Hexagonal TiSiC2 from first principles

This crystal was derived from GeSiC2 (P-6m2; itself made from C by substitution) by replacing Ge by Ti.

VASP relaxed the cell in r2SCAN+rVV10, with PBE PAW potentials (C, Si, Ti_sv), a 520 eV cutoff, Gaussian smearing of 0.1 eV. A copy was also relaxed with rev-vdW-DF2 (VASP) and LDA (GPAW).

Computing times, on virtual CPUs of a shared Intel Xeon server
Method | k-points | One run
r2SCAN+rVV10 (VASP) | 13×13×5 | not given
rev-vdW-DF2 (VASP) | 13×13×5 | not given
LDA (GPAW) | 13×13×5 | 31 s on 2 CPUs
r2SCAN (VASP) | 13×13×5 | not given
One run is the wall time to compute the 4-atom cell from scratch, at fixed geometry with those k-points, plus any analysis of its bands, orbitals and charges, which differs between methods.

The cell's proportions changed by 51% as it relaxed. A machine-learned potential finds that this structure, once disturbed, distorts and gains at least 329 meV per atom. r2SCAN+rVV10: This metal's shear constants change too much with the k-mesh or smearing to give. The formation energy's elemental references include diamond-cubic C. The density of states is a broadened average over interpolated bands, and can be 20% or more from the value at the Fermi level itself.

The crystal is hexagonal (P-6m2). Its primitive cell in POSCAR format:
TiSiC2
1.0
3.3053 0 0
-1.6526 2.8625 0
0 0 4.8477
C Si Ti
2 1 1
Direct
0 0 0
0.6667 0.3333 0.5
0.3333 0.6667 0
0 0 0.5

Property | Method and value
Formation energy (eV/atom) | r2SCAN+rVV10 gives 0.176, rev-vdW-DF2 gives 0.212, LDA gives 0.265
Volume per atom (Å³) | r2SCAN+rVV10 gives 11.47, rev-vdW-DF2 gives 11.44, LDA gives 10.95
Bulk modulus (GPa) | r2SCAN+rVV10 gives 167, rev-vdW-DF2 gives 163
Density of states at E_F (states/eV per atom) | r2SCAN+rVV10 gives 0.09, rev-vdW-DF2 gives 0.11, LDA gives 0.11
Shear modulus (GPa) | rev-vdW-DF2 gives 52
Highest phonon at Γ (cm⁻¹) | rev-vdW-DF2 gives 783

It has no band gap in r2SCAN+rVV10, and the states at the Fermi level are mainly Ti d and C p.

At 0 K, rev-vdW-DF2 finds it unstable, with imaginary vibration at the zone centre (down to 281i cm⁻¹). In r2SCAN+rVV10 it is unstable against its elements.